Relaxed structures from a DFT study of interstitial As in HfO2 (Pca21)

They can include metastable forms and reference structures, such as a clean host or a free molecule. Learned potentials proposed many of the starting structures, and made any amorphous part.

A periodic cell (AsHf32O64, charge -2, net moment 1 μB), relaxed in HSE06:
97
Lattice="10.4923 0 0 5.2462 -10.0601 0 5.2462 0 -10.1175" pbc="T T T"
Hf 15.881 -8.904 -10.095
Hf 10.671 -3.903 -10.102
Hf 15.941 -3.873 -10.115
Hf 8.011 -1.169 -10.069
Hf 13.225 -1.21 -10.09
Hf 18.805 -6.391 -9.943
O 10.252 -6.931 -9.434
O 6.315 -0.635 -9.167
O 19.534 -9.784 -8.915
O 17.195 -5.279 -8.911
O 14.55 -4.769 -8.877
O 14.446 -9.843 -8.769
O 11.978 -5.145 -8.843
O 9.222 -4.697 -8.793
O 11.783 -0.262 -8.838
O 13.91 -7.044 -8.396
O 11.225 -2.886 -8.281
O 8.557 -2.136 -8.256
O 13.837 -2.128 -8.282
O 16.361 -7.969 -8.235
O 5.918 -2.979 -8.169
O 8.367 -7.06 -7.905
As 11.182 -8.388 -7.823
Hf 15.674 -6.113 -7.678
Hf 18.148 -8.931 -7.551
Hf 7.68 -3.849 -7.572
Hf 13.012 -3.84 -7.59
Hf 10.336 -1.24 -7.567
Hf 5.097 -1.091 -7.609
Hf 10.248 -6.064 -7.495
Hf 13.622 -8.581 -7.231
O 9.105 -9.892 -6.289
O 6.491 -5.265 -6.31
O 11.751 -5.207 -6.323
O 14.417 -4.862 -6.348
O 9.089 -4.804 -6.256
O 6.593 -0.342 -6.271
O 11.784 -0.256 -6.324
O 14.529 -10.005 -6.166
O 14.96 -7.369 -6.015
O 4.582 -2.184 -5.751
O 9.834 -2.234 -5.751
O 7.197 -7.956 -5.686
O 7.23 -2.928 -5.695
O 12.471 -2.901 -5.746
O 12.555 -7.943 -5.529
O 9.881 -7.091 -5.499
Hf 10.761 -8.905 -5.051
Hf 13.296 -6.12 -5.069
Hf 5.469 -3.843 -5.063
Hf 16.009 -8.96 -4.997
Hf 8.074 -6.246 -5.025
Hf 10.692 -3.875 -5.012
Hf 8.051 -1.206 -4.99
Hf 13.352 -1.218 -5.037
O 9.339 -9.871 -3.769
O 6.666 -5.23 -3.798
O 11.94 -5.228 -3.793
O 9.294 -4.832 -3.756
O 14.544 -4.813 -3.8
O 11.958 -0.212 -3.827
O 14.588 -9.875 -3.708
O 6.718 -0.18 -3.738
O 13.867 -7.172 -3.462
O 6.019 -7.87 -3.321
O 8.556 -7.179 -3.17
O 5.967 -2.859 -3.241
O 11.247 -2.885 -3.234
O 3.35 -2.175 -3.198
O 8.591 -2.227 -3.236
O 11.261 -7.911 -3.111
Hf 5.057 -6.238 -2.589
Hf 7.728 -8.911 -2.533
Hf 10.33 -6.226 -2.514
Hf 7.702 -3.894 -2.524
Hf 12.964 -3.885 -2.464
Hf 5.117 -1.169 -2.494
Hf 10.316 -1.239 -2.498
Hf 13.078 -8.76 -2.418
O 1.227 -0.178 -1.393
O 14.685 -7.661 -1.337
O 6.423 -5.262 -1.282
O 11.648 -5.166 -1.319
O 9.038 -4.882 -1.258
O 9.028 -0.018 -1.26
O 9.082 -9.884 -1.221
O 3.865 -4.978 -1.222
O 6.452 -0.177 -1.225
O 7.103 -7.902 -0.766
O 9.77 -7.216 -0.708
O 1.961 -2.878 -0.691
O 7.142 -2.905 -0.723
O 9.765 -2.264 -0.737
O 4.558 -2.211 -0.695
O 12.391 -7.912 -0.526
Hf 5.339 -8.947 -0.124
Hf 7.991 -6.211 -0.044

A periodic cell (AsHf32O64, charge -3), relaxed in HSE06:
97
Lattice="10.4923 0 0 5.2462 -10.0601 0 5.2462 0 -10.1175" pbc="T T T"
Hf 15.881 -8.901 -10.092
Hf 10.659 -3.912 -10.105
Hf 15.951 -3.865 -10.103
Hf 7.998 -1.158 -10.069
Hf 13.228 -1.204 -10.081
Hf 18.766 -6.339 -9.98
O 10.201 -6.767 -9.564
O 6.315 -0.629 -9.168
O 19.529 -9.768 -8.915
O 17.184 -5.264 -8.902
O 11.989 -5.126 -8.851
O 14.554 -4.763 -8.88
O 14.445 -9.835 -8.774
O 9.193 -4.644 -8.807
O 11.781 -0.254 -8.827
O 13.909 -7.036 -8.398
O 11.227 -2.879 -8.279
O 13.848 -2.119 -8.277
O 16.368 -7.963 -8.239
O 5.939 -2.975 -8.161
O 8.544 -2.114 -8.243
O 8.373 -7.067 -7.948
As 11.199 -8.432 -7.759
Hf 15.674 -6.113 -7.678
Hf 18.157 -8.931 -7.555
Hf 10.265 -6.102 -7.569
Hf 7.696 -3.85 -7.559
Hf 13.02 -3.829 -7.587
Hf 10.328 -1.234 -7.565
Hf 5.128 -1.06 -7.585
Hf 13.596 -8.582 -7.24
O 14.417 -4.876 -6.36
O 9.077 -9.924 -6.285
O 6.497 -5.283 -6.319
O 11.757 -5.23 -6.341
O 9.115 -4.844 -6.28
O 11.764 -0.254 -6.319
O 14.497 -10.014 -6.168
O 6.542 -0.533 -6.12
O 14.968 -7.364 -6.012
O 4.544 -2.231 -5.752
O 9.83 -2.247 -5.76
O 7.194 -7.961 -5.694
O 12.455 -2.913 -5.747
O 7.267 -3.002 -5.649
O 12.6 -7.983 -5.47
O 9.874 -7.126 -5.502
Hf 10.791 -8.938 -5.082
Hf 13.291 -6.131 -5.076
Hf 5.472 -3.859 -5.069
Hf 15.995 -8.965 -5.006
Hf 8.089 -6.253 -5.038
Hf 10.683 -3.903 -5.04
Hf 8.049 -1.234 -4.958
Hf 13.345 -1.228 -5.035
O 9.35 -9.883 -3.776
O 6.665 -5.241 -3.801
O 11.929 -5.227 -3.802
O 9.291 -4.839 -3.767
O 14.542 -4.815 -3.817
O 11.962 -0.21 -3.825
O 14.604 -9.883 -3.706
O 6.748 -0.174 -3.679
O 13.862 -7.148 -3.449
O 6.021 -7.871 -3.337
O 8.562 -7.176 -3.166
O 5.968 -2.856 -3.245
O 11.238 -2.882 -3.246
O 3.353 -2.171 -3.189
O 8.604 -2.229 -3.202
O 11.266 -7.903 -3.095
Hf 5.059 -6.239 -2.593
Hf 7.727 -8.909 -2.54
Hf 10.336 -6.228 -2.515
Hf 7.699 -3.9 -2.529
Hf 12.959 -3.879 -2.488
Hf 5.129 -1.16 -2.489
Hf 10.329 -1.226 -2.475
Hf 13.083 -8.761 -2.414
O 14.686 -7.678 -1.368
O 1.219 -0.136 -1.385
O 6.435 -5.244 -1.296
O 11.664 -5.17 -1.313
O 3.862 -4.945 -1.263
O 9.05 -4.869 -1.264
O 9.021 -0.027 -1.257
O 9.078 -9.874 -1.225
O 6.441 -0.175 -1.202
O 7.106 -7.871 -0.772
O 9.773 -7.204 -0.701
O 1.951 -2.866 -0.713
O 7.141 -2.899 -0.723
O 9.775 -2.257 -0.716
O 4.558 -2.203 -0.684
O 12.385 -7.909 -0.531
Hf 5.34 -8.868 -0.086
Hf 7.997 -6.19 -0.047

A periodic cell (AsHf32O64, charge +5), relaxed in DD-RSH-CAM:
97
Lattice="10.4923 0 0 5.2462 -10.0601 0 5.2462 0 -10.1175" pbc="T T T"
Hf 10.675 -8.866 -10.071
Hf 18.613 -6.083 -10.114
Hf 13.157 -5.953 -10.086
Hf 10.665 -3.769 -10.101
As 13.907 -8.703 -9.954
Hf 13.494 -1.254 -10.029
Hf 16.686 -8.822 -9.912
O 15.04 -9.786 -9.069
O 12.636 -9.665 -9.127
O 15.143 -0.196 -8.915
O 17.808 -9.976 -8.761
O 17.179 -5.159 -8.822
O 11.877 -5.125 -8.798
O 14.516 -4.948 -8.837
O 9.296 -4.777 -8.815
O 13.838 -7.456 -8.645
O 8.661 -7.261 -8.472
O 6.106 -2.723 -8.511
O 11.267 -2.708 -8.379
O 11.245 -7.802 -8.261
O 13.937 -2.32 -8.286
O 8.6 -2.108 -8.342
O 16.627 -7.752 -8.165
Hf 10.257 -6.198 -7.567
Hf 7.706 -3.823 -7.57
Hf 15.609 -6.155 -7.543
Hf 12.891 -3.825 -7.494
Hf 10.313 -1.197 -7.495
Hf 5.1 -1.398 -7.369
Hf 12.896 -8.617 -7.181
Hf 18.333 -8.629 -7.206
O 14.236 -9.948 -6.362
O 6.402 -0.065 -6.404
O 9.024 -10.012 -6.258
O 6.403 -5.185 -6.286
O 11.62 -5.203 -6.286
O 9.004 -4.879 -6.272
O 14.298 -4.875 -6.301
O 11.611 -0.075 -6.333
O 14.632 -7.404 -6.115
O 9.44 -7.421 -5.992
O 6.933 -2.728 -5.946
O 9.657 -2.244 -5.863
O 12.27 -2.824 -5.813
O 4.383 -2.278 -5.665
O 17.417 -7.772 -5.596
O 12.108 -7.736 -5.613
Hf 15.755 -8.884 -5.061
Hf 7.962 -1.212 -5.068
Hf 10.514 -8.928 -4.993
Hf 13.222 -6.132 -4.994
Hf 5.369 -3.877 -4.969
Hf 10.573 -3.861 -5.017
Hf 13.182 -1.237 -4.985
Hf 7.985 -6.151 -4.945
O 14.429 -9.904 -3.819
O 11.822 -5.248 -3.759
O 14.457 -4.849 -3.781
O 6.561 -0.219 -3.844
O 11.768 -0.194 -3.843
O 9.172 -9.898 -3.721
O 6.619 -5.178 -3.736
O 9.263 -4.895 -3.749
O 13.875 -7.253 -3.378
O 8.566 -2.222 -3.363
O 8.589 -7.249 -3.26
O 11.2 -2.832 -3.314
O 5.893 -7.89 -3.216
O 11.152 -7.947 -3.228
O 5.953 -2.832 -3.223
O 3.297 -2.166 -3.193
Hf 7.581 -8.926 -2.674
Hf 12.952 -8.924 -2.602
Hf 12.896 -3.866 -2.555
Hf 10.345 -6.263 -2.525
Hf 5.043 -6.199 -2.493
Hf 7.709 -3.811 -2.481
Hf 5.081 -1.174 -2.496
Hf 10.284 -1.171 -2.532
O 9.088 -4.963 -1.254
O 3.844 -4.789 -1.272
O 1.128 -0.163 -1.271
O 8.825 -9.852 -1.193
O 14.312 -9.865 -1.235
O 11.663 -5.263 -1.236
O 6.445 -5.175 -1.231
O 6.501 -0.184 -1.243
O 12.584 -7.702 -0.933
O 9.76 -2.307 -0.865
O 12.342 -2.948 -0.803
O 7.339 -7.848 -0.72
O 4.645 -7.14 -0.711
O 7.187 -2.86 -0.696
O 4.486 -2.137 -0.739
O 9.841 -7.595 -0.575
Hf 10.654 -3.91 -0.002
Hf 2.721 -1.414 -0.011

A periodic cell (AsHf32O64, charge +4, net moment 1 μB), relaxed in DD-RSH-CAM:
97
Lattice="10.4923 0 0 5.2462 -10.0601 0 5.2462 0 -10.1175" pbc="T T T"
Hf 15.814 -8.856 -10.1
Hf 10.574 -8.822 -10.091
Hf 13.24 -6.161 -10.057
Hf 18.482 -6.167 -10.058
Hf 10.618 -3.91 -10.044
Hf 15.852 -3.912 -10.039
Hf 7.903 -1.156 -10.015
O 19.654 -9.853 -8.918
O 11.799 -0.194 -8.894
O 14.428 -9.843 -8.813
O 11.857 -5.182 -8.844
O 17.101 -5.189 -8.843
O 14.482 -4.864 -8.829
O 9.227 -4.838 -8.837
O 6.538 -0.156 -8.836
O 8.592 -7.211 -8.351
O 5.958 -2.799 -8.378
O 11.18 -7.874 -8.308
O 16.417 -7.91 -8.335
O 13.804 -7.225 -8.316
O 11.186 -2.843 -8.307
O 13.761 -2.151 -8.33
O 8.526 -2.119 -8.22
Hf 4.973 -1.125 -7.698
Hf 12.892 -8.88 -7.557
Hf 18.183 -8.906 -7.606
Hf 15.551 -6.273 -7.589
Hf 10.309 -6.183 -7.595
Hf 7.681 -3.826 -7.569
Hf 10.34 -1.125 -7.624
Hf 12.926 -3.824 -7.547
O 6.475 -5.304 -6.363
O 6.298 -0.089 -6.371
O 9.056 -9.881 -6.333
O 11.735 -5.217 -6.335
O 14.332 -4.881 -6.334
O 9.117 -4.781 -6.33
O 11.733 -0.174 -6.334
O 14.418 -9.875 -6.18
O 7.236 -7.795 -5.896
O 12.376 -7.84 -5.839
O 15.073 -7.199 -5.762
O 9.784 -7.11 -5.819
O 7.122 -3.025 -5.768
O 12.486 -2.865 -5.755
O 4.697 -2.225 -5.816
O 9.915 -2.152 -5.752
Hf 13.302 -6.238 -5.062
Hf 8.074 -6.133 -5.093
Hf 5.359 -4.116 -5.129
Hf 10.731 -3.929 -5.053
Hf 16.199 -8.761 -5.02
Hf 10.684 -8.661 -5.02
Hf 13.42 -1.185 -5.003
Hf 6.437 -1.413 -4.848
As 8.984 -1.029 -4.819
O 12.66 -9.928 -3.955
O 4.841 -0.323 -3.967
O 7.334 -9.835 -3.89
O 6.653 -5.19 -3.797
O 11.899 -5.246 -3.793
O 14.505 -4.867 -3.773
O 9.281 -4.829 -3.781
O 10.074 -0.199 -3.83
O 8.69 -7.259 -3.405
O 5.962 -2.783 -3.393
O 13.884 -7.241 -3.324
O 11.247 -2.856 -3.346
O 8.665 -2.165 -3.314
O 11.231 -7.859 -3.228
O 6.018 -7.801 -3.207
O 3.345 -2.199 -3.16
Hf 5.043 -6.188 -2.489
Hf 10.3 -6.179 -2.516
Hf 7.694 -3.864 -2.545
Hf 12.906 -3.871 -2.531
Hf 7.742 -8.664 -2.329
Hf 12.977 -8.711 -2.342
Hf 10.498 -1.436 -2.153
Hf 5.015 -1.41 -2.138
O 9.022 -9.964 -1.265
O 14.291 -9.969 -1.325
O 6.435 -5.158 -1.262
O 9.019 -4.855 -1.262
O 6.385 -0.087 -1.313
O 11.66 -5.169 -1.243
O 3.789 -4.832 -1.236
O 1.177 -0.057 -1.242
O 6.837 -2.661 -0.963
O 9.587 -7.295 -0.855
O 12.089 -2.637 -0.919
O 4.359 -7.269 -0.831
O 12.255 -7.798 -0.657
O 7 -7.763 -0.643
O 9.525 -2.319 -0.649
O 4.284 -2.288 -0.509
Hf 7.909 -1.144 -0.036

A periodic cell (AsHf32O64, charge +3), relaxed in DD-RSH-CAM:
97
Lattice="10.4923 0 0 5.2462 -10.0601 0 5.2462 0 -10.1175" pbc="T T T"
Hf 10.566 -8.84 -10.114
Hf 15.814 -8.837 -10.107
Hf 13.238 -6.162 -10.058
Hf 18.492 -6.169 -10.058
Hf 10.626 -3.922 -10.044
Hf 15.867 -3.901 -10.031
Hf 7.89 -1.165 -10.045
O 19.667 -9.853 -8.916
O 14.429 -9.849 -8.87
O 6.542 -0.163 -8.856
O 11.822 -0.18 -8.911
O 11.86 -5.195 -8.833
O 17.11 -5.192 -8.84
O 14.486 -4.862 -8.823
O 9.235 -4.843 -8.827
O 11.175 -7.886 -8.313
O 16.414 -7.923 -8.315
O 8.59 -7.203 -8.331
O 13.809 -7.223 -8.313
O 5.97 -2.815 -8.344
O 11.207 -2.85 -8.321
O 13.76 -2.136 -8.29
O 8.531 -2.114 -8.223
Hf 4.997 -1.128 -7.684
Hf 10.379 -1.119 -7.694
Hf 12.891 -8.88 -7.587
Hf 18.206 -8.912 -7.605
Hf 15.557 -6.273 -7.581
Hf 10.315 -6.201 -7.576
Hf 7.694 -3.828 -7.56
Hf 12.939 -3.829 -7.549
O 6.486 -5.318 -6.367
O 11.777 -0.196 -6.361
O 6.347 -0.123 -6.373
O 9.091 -9.874 -6.337
O 14.513 -9.8 -6.305
O 11.742 -5.218 -6.332
O 14.34 -4.885 -6.339
O 9.129 -4.791 -6.326
O 7.249 -7.809 -5.887
O 12.398 -7.834 -5.861
O 9.808 -7.12 -5.78
O 4.739 -2.223 -5.802
O 9.998 -2.151 -5.842
O 15.087 -7.181 -5.736
O 7.135 -3.068 -5.737
O 12.528 -2.89 -5.737
Hf 13.306 -6.229 -5.06
Hf 8.077 -6.139 -5.084
Hf 5.364 -4.122 -5.13
Hf 10.737 -3.925 -5.062
As 8.961 -1.006 -5.065
Hf 16.196 -8.782 -5.046
Hf 10.739 -8.7 -4.985
Hf 13.444 -1.187 -5.017
Hf 6.524 -1.415 -4.794
O 4.802 -0.345 -3.982
O 7.296 -9.855 -3.915
O 12.471 -9.781 -3.939
O 9.988 -0.235 -3.932
O 6.63 -5.213 -3.797
O 11.89 -5.236 -3.797
O 14.495 -4.854 -3.772
O 9.272 -4.818 -3.789
O 5.94 -2.792 -3.372
O 8.626 -7.221 -3.349
O 13.847 -7.212 -3.298
O 11.224 -2.859 -3.345
O 5.961 -7.842 -3.203
O 11.168 -7.805 -3.194
O 3.319 -2.194 -3.152
O 8.6 -2.195 -3.101
Hf 5.034 -6.188 -2.498
Hf 10.277 -6.142 -2.504
Hf 7.684 -3.859 -2.526
Hf 12.895 -3.872 -2.528
Hf 12.93 -8.711 -2.362
Hf 7.695 -8.686 -2.349
Hf 4.987 -1.394 -2.152
Hf 10.387 -1.438 -2.224
O 8.998 -9.954 -1.297
O 14.266 -9.936 -1.333
O 1.138 -0.085 -1.273
O 6.363 -0.098 -1.302
O 6.423 -5.192 -1.245
O 11.66 -5.176 -1.24
O 3.789 -4.825 -1.237
O 9.021 -4.821 -1.238
O 6.863 -2.699 -0.9
O 12.128 -2.683 -0.895
O 9.611 -7.253 -0.814
O 4.387 -7.243 -0.802
O 7.021 -7.794 -0.63
O 12.267 -7.802 -0.631
O 9.601 -2.249 -0.552
O 4.306 -2.275 -0.502
Hf 7.923 -1.152 -0.041

A periodic cell (AsHf32O64, charge +2, net moment 1 μB), relaxed in DD-RSH-CAM:
97
Lattice="10.4923 0 0 5.2462 -10.0601 0 5.2462 0 -10.1175" pbc="T T T"
Hf 8.05 -1.18 -10.086
Hf 13.227 -1.162 -10.107
O 19.699 -9.85 -8.856
O 11.83 -5.193 -8.893
O 17.13 -5.173 -8.884
O 9.226 -4.811 -8.869
O 14.497 -4.678 -8.906
O 6.412 -0.25 -8.878
O 14.623 -9.908 -8.831
O 11.897 -0.123 -8.842
O 11.022 -7.786 -8.542
O 8.446 -7.162 -8.299
O 13.73 -6.845 -8.274
O 5.929 -2.893 -8.277
O 11.188 -2.889 -8.345
O 13.723 -2.165 -8.297
O 8.557 -2.129 -8.29
O 16.188 -7.876 -8.23
Hf 15.628 -5.905 -7.658
As 11.879 -9.059 -7.584
Hf 10.236 -6.128 -7.594
Hf 12.909 -3.905 -7.598
Hf 7.705 -3.808 -7.56
Hf 4.917 -1.281 -7.582
Hf 18.202 -8.9 -7.541
Hf 10.379 -1.292 -7.527
Hf 14.301 -8.467 -7.39
O 9.04 -9.923 -6.307
O 6.474 -5.199 -6.319
O 11.693 -5.247 -6.344
O 9.072 -4.869 -6.33
O 14.347 -4.861 -6.337
O 11.72 -0.21 -6.296
O 14.454 -10.002 -6.162
O 6.408 -0.413 -6.237
O 15.053 -7.294 -5.884
O 9.784 -7.238 -5.831
O 12.371 -2.88 -5.807
O 9.765 -2.277 -5.801
O 4.477 -2.241 -5.781
O 7.165 -7.915 -5.733
O 12.467 -7.938 -5.675
O 7.177 -2.906 -5.735
Hf 10.651 -8.905 -5.015
Hf 8.053 -6.232 -5.043
Hf 13.264 -6.209 -5.044
Hf 5.425 -3.858 -5.025
Hf 10.665 -3.905 -5.038
Hf 8.051 -1.236 -4.994
Hf 13.279 -1.226 -5.034
Hf 16.017 -8.955 -4.892
O 9.301 -9.912 -3.774
O 6.653 -5.241 -3.801
O 11.914 -5.239 -3.797
O 9.285 -4.886 -3.8
O 14.521 -4.865 -3.808
O 6.683 -0.191 -3.777
O 11.944 -0.204 -3.751
O 14.56 -9.917 -3.721
O 8.6 -7.23 -3.263
O 13.86 -7.23 -3.307
O 5.96 -2.866 -3.256
O 11.21 -2.881 -3.253
O 5.982 -7.898 -3.195
O 11.192 -7.906 -3.222
O 3.346 -2.201 -3.248
O 8.601 -2.216 -3.234
Hf 12.953 -8.883 -2.55
Hf 7.738 -8.883 -2.476
Hf 5.065 -6.195 -2.536
Hf 10.318 -6.219 -2.506
Hf 7.694 -3.879 -2.53
Hf 12.951 -3.865 -2.53
Hf 5.081 -1.2 -2.518
Hf 10.331 -1.226 -2.488
O 14.292 -9.89 -1.267
O 6.447 -5.215 -1.287
O 11.709 -5.205 -1.274
O 3.84 -4.836 -1.279
O 9.081 -4.846 -1.288
O 1.22 -0.192 -1.261
O 6.464 -0.201 -1.274
O 9.097 -9.871 -1.226
O 4.46 -7.205 -0.791
O 7.126 -7.883 -0.73
O 12.375 -7.879 -0.721
O 9.742 -7.207 -0.701
O 7.131 -2.856 -0.746
O 1.909 -2.824 -0.728
O 4.505 -2.158 -0.711
O 9.758 -2.144 -0.691
Hf 5.302 -8.911 -0.141
Hf 10.684 -8.907 -0.071
Hf 7.982 -6.176 -0.041
Hf 13.265 -6.19 -0.016
Hf 5.401 -3.862 -0.031
Hf 10.662 -3.817 -0.043

A periodic cell (AsHf32O64, charge +1), relaxed in DD-RSH-CAM:
97
Lattice="10.4923 0 0 5.2462 -10.0601 0 5.2462 0 -10.1175" pbc="T T T"
Hf 8.035 -1.164 -10.076
Hf 13.237 -1.158 -10.093
O 19.69 -9.808 -8.866
O 17.13 -5.18 -8.875
O 11.863 -5.146 -8.891
O 9.237 -4.809 -8.867
O 14.518 -4.675 -8.89
O 6.402 -0.223 -8.917
O 14.573 -9.891 -8.805
O 11.882 -0.134 -8.832
O 11.051 -7.661 -8.698
O 8.442 -7.155 -8.291
O 13.75 -6.853 -8.313
O 5.947 -2.874 -8.263
O 11.206 -2.869 -8.336
O 8.561 -2.137 -8.292
O 13.76 -2.138 -8.289
O 16.167 -7.918 -8.197
Hf 15.621 -5.965 -7.655
As 11.689 -8.954 -7.621
Hf 10.239 -6.115 -7.594
Hf 12.942 -3.877 -7.594
Hf 7.699 -3.809 -7.55
Hf 18.194 -8.905 -7.542
Hf 10.374 -1.271 -7.534
Hf 4.977 -1.213 -7.541
Hf 14.124 -8.486 -7.331
O 9.025 -9.948 -6.289
O 11.7 -5.254 -6.345
O 6.471 -5.237 -6.323
O 9.079 -4.876 -6.331
O 14.35 -4.88 -6.336
O 11.741 -0.233 -6.296
O 14.504 -10.023 -6.148
O 6.456 -0.572 -6.123
O 15.032 -7.305 -5.888
O 9.798 -7.24 -5.836
O 12.382 -2.901 -5.789
O 4.469 -2.274 -5.782
O 9.77 -2.292 -5.814
O 12.542 -7.952 -5.678
O 7.174 -7.926 -5.732
O 7.221 -2.992 -5.69
Hf 10.7 -8.969 -5.092
Hf 8.065 -6.24 -5.049
Hf 13.27 -6.198 -5.034
Hf 5.434 -3.872 -5.033
Hf 10.666 -3.907 -5.043
Hf 8.04 -1.251 -4.998
Hf 13.285 -1.244 -5.029
Hf 16.014 -8.964 -4.923
O 9.322 -9.916 -3.787
O 6.659 -5.252 -3.795
O 11.918 -5.23 -3.79
O 9.293 -4.891 -3.798
O 14.526 -4.86 -3.803
O 11.943 -0.208 -3.767
O 14.558 -9.911 -3.722
O 6.699 -0.186 -3.729
O 11.205 -7.892 -3.26
O 8.602 -7.226 -3.265
O 13.854 -7.217 -3.301
O 5.954 -2.865 -3.254
O 11.211 -2.877 -3.257
O 5.976 -7.902 -3.219
O 3.346 -2.192 -3.225
O 8.601 -2.225 -3.218
Hf 7.745 -8.891 -2.51
Hf 12.942 -8.868 -2.538
Hf 5.066 -6.199 -2.545
Hf 10.323 -6.231 -2.51
Hf 7.693 -3.881 -2.532
Hf 12.95 -3.856 -2.519
Hf 5.093 -1.188 -2.509
Hf 10.32 -1.227 -2.5
O 14.284 -9.899 -1.272
O 6.429 -5.206 -1.28
O 11.7 -5.196 -1.266
O 3.837 -4.829 -1.272
O 9.067 -4.847 -1.281
O 1.22 -0.192 -1.289
O 9.086 -9.863 -1.222
O 6.452 -0.182 -1.244
O 7.125 -7.871 -0.798
O 4.425 -7.216 -0.834
O 12.351 -7.867 -0.707
O 9.741 -7.204 -0.706
O 1.911 -2.821 -0.72
O 7.133 -2.844 -0.748
O 4.51 -2.139 -0.693
O 9.763 -2.142 -0.693
Hf 5.305 -8.905 -0.189
Hf 10.657 -8.898 -0.032
Hf 7.968 -6.181 -0.046
Hf 13.261 -6.184 -0.015
Hf 5.408 -3.84 -0.022
Hf 10.661 -3.807 -0.021

A periodic cell (AsHf32O64, net moment 1 μB), relaxed in DD-RSH-CAM:
97
Lattice="10.4923 0 0 5.2462 -10.0601 0 5.2462 0 -10.1175" pbc="T T T"
Hf 18.528 -6.193 -10.07
Hf 10.712 -3.854 -10.035
As 10.986 -7.241 -9.207
O 19.786 -9.866 -8.962
O 12.195 -4.865 -8.954
O 14.535 -9.854 -8.897
O 11.91 -0.163 -8.904
O 6.643 -0.122 -8.933
O 17.195 -5.189 -8.844
O 14.663 -4.879 -8.842
O 9.27 -4.728 -8.749
O 13.849 -2.134 -8.373
O 16.428 -7.883 -8.329
O 13.767 -7.195 -8.281
O 5.965 -2.811 -8.334
O 11.212 -2.777 -8.285
O 8.563 -2.098 -8.284
O 8.511 -7.148 -8.21
Hf 18.178 -8.884 -7.617
Hf 15.598 -6.194 -7.567
Hf 7.674 -3.791 -7.587
Hf 5.086 -1.124 -7.634
Hf 10.335 -1.135 -7.605
Hf 12.983 -8.905 -7.536
Hf 13.023 -3.76 -7.536
O 11.143 -7.897 -7.375
Hf 10.117 -6.071 -7.224
O 14.358 -9.86 -6.362
O 9.114 -9.837 -6.394
O 6.513 -0.232 -6.362
O 11.731 -0.156 -6.379
O 6.422 -5.175 -6.31
O 11.685 -5.156 -6.302
O 14.32 -4.836 -6.302
O 8.96 -4.754 -6.189
O 4.506 -2.171 -5.869
O 7.168 -7.877 -5.799
O 15.057 -7.172 -5.775
O 7.125 -2.826 -5.781
O 9.798 -2.133 -5.763
O 12.39 -2.81 -5.74
O 12.596 -8.007 -5.484
O 9.718 -7.083 -5.485
Hf 15.913 -8.878 -5.089
Hf 10.72 -8.832 -5.136
Hf 5.396 -3.813 -5.059
Hf 8.028 -1.157 -5.086
Hf 13.312 -1.138 -5.084
Hf 13.317 -6.195 -5.008
Hf 10.666 -3.803 -4.996
Hf 7.937 -6.199 -4.942
O 9.309 -9.86 -3.871
O 14.515 -9.868 -3.861
O 11.88 -0.193 -3.883
O 6.614 -5.179 -3.755
O 11.92 -5.208 -3.777
O 14.539 -4.832 -3.767
O 6.637 -0.184 -3.832
O 9.271 -4.813 -3.745
O 5.971 -7.885 -3.318
O 5.966 -2.832 -3.283
O 3.351 -2.165 -3.278
O 8.588 -2.198 -3.304
O 11.167 -7.892 -3.219
O 13.848 -7.154 -3.197
O 8.537 -7.139 -3.167
O 11.236 -2.898 -3.217
Hf 10.306 -1.231 -2.658
Hf 7.754 -8.903 -2.605
Hf 12.916 -8.849 -2.602
Hf 5.101 -1.152 -2.558
Hf 5.107 -6.212 -2.522
Hf 10.327 -6.18 -2.526
Hf 13.002 -3.867 -2.489
Hf 7.695 -3.85 -2.51
O 14.293 -9.953 -1.419
O 1.357 -0.393 -1.44
O 9.143 -9.877 -1.317
O 11.73 -5.219 -1.257
O 6.478 -0.154 -1.309
O 6.471 -5.241 -1.242
O 3.875 -4.905 -1.211
O 9.106 -4.79 -1.248
O 7.228 -7.989 -0.901
O 4.563 -7.328 -0.784
O 7.149 -2.81 -0.792
O 12.452 -7.88 -0.717
O 9.825 -7.171 -0.71
O 1.988 -2.909 -0.678
O 4.572 -2.178 -0.73
O 9.835 -2.117 -0.742
Hf 5.415 -9.288 -0.307
Hf 10.679 -8.872 -0.036
Hf 8.101 -6.194 0
Hf 10.686 -3.842 -0.004
Hf 2.871 -1.191 -0.03
Hf 8.013 -1.173 -0.05
